Crystal record: Ca2Co2AgAuGe4 (C222)

Ca2Co2AgAuGe4 was derived from CaCoCuGe2 (I-4m2) by replacing Cu by Au, then replacing 50% of the Au by Ag in an ordered pattern.

How was it computed?
Our DFT code relaxed the cell in PBEsol, with our DFT code's soft PAW datasets, plane waves to 420 eV, Gaussian smearing of 0.1 eV. A copy was also relaxed with the hybrid HSE06 (our DFT code) and the machine-learned potential PET-OMat-S.

Computing times, on virtual CPUs of a shared AMD EPYC server
Method | k-points | One run
PBEsol (our DFT code) | 6×5×6 | 2 min on 1 CPU
MS1 (VASP) | 6×5×6 | not given
r2SCAN (our DFT code) | 6×5×6 | 2.5 min on 1 CPU
HSE06 (our DFT code) | 6×5×6 | 2.3 min on 12 CPUs
HSE12s (our DFT code) | 6×5×6 | 2.1 min on 12 CPUs
PET-OMat-S | n/a | under 1 s on 1 CPU
PBEsol+DMFT (w2dynamics) | 6×6×6 | not given
One run is the wall time to compute the 10-atom cell from scratch, at fixed geometry with those k-points, plus any analysis of its bands, orbitals and charges, which differs between methods. DMFT's k-points and times are for primitive cells, which can have fewer atoms, and one run covers its bands and all the iterations of its loop.

HSE06 tends to make a metal's bands too wide and its moments too large, so a GGA is often nearer to measurement. Bulk Ca2Co2AgAuGe4 was computed with parallel spins. At its relaxed geometry under PBEsol, the lower of two antiparallel starts ends about 15 meV per magnetic atom lower, so the moment, gap and stability given are not the ground state's.

Where are the atoms?
The crystal is orthorhombic (C222). Its primitive cell in extended XYZ format, in Å:
10
Lattice="4.1368 4.1368 0 4.1469 -4.1469 0 -2.0684 -2.0684 -5.1982" pbc="T T T"
Ca 4.139 -4.139 0
Ca 4.15 -0.013 0
Co 0.003 -2.071 -2.599
Co 4.144 -2.076 -2.599
Ag 2.071 -0.003 -2.599
Au 2.076 -4.144 -2.599
Ge 2.064 2.062 -1.249
Ge 2.078 -2.067 -1.249
Ge 4.135 -0.009 -3.949
Ge 0.006 0.004 -3.949

What does the calculation predict?
Property | Method and value
Formation energy (eV/atom) | PBEsol gives −0.342, PET-OMat-S gives −0.301
Spin moment per atom (μB) | PBEsol gives 0.23, HSE06 gives 0.40
Volume per atom (Å³) | PBEsol gives 17.83, PET-OMat-S gives 18.81
Bulk modulus (GPa) | PBEsol gives 92, PET-OMat-S gives 75

It has no band gap in PBEsol. It has none in HSE06 or HSE12s either. Dynamical mean-field theory (PBEsol+DMFT in w2dynamics; U = 7.3 eV and J = 0.88 eV on Co d) describes the paramagnet at 600 K. Such results depend on U and J. The paramagnet is a metal whose quasiparticles are damped, so its mass enhancement is rough. It has a mass enhancement of 2.0 and unscreened d moments of up to 0.7 μB.

What is known of its stability?
At 0 K, PBEsol finds no imaginary vibration at the zone centre.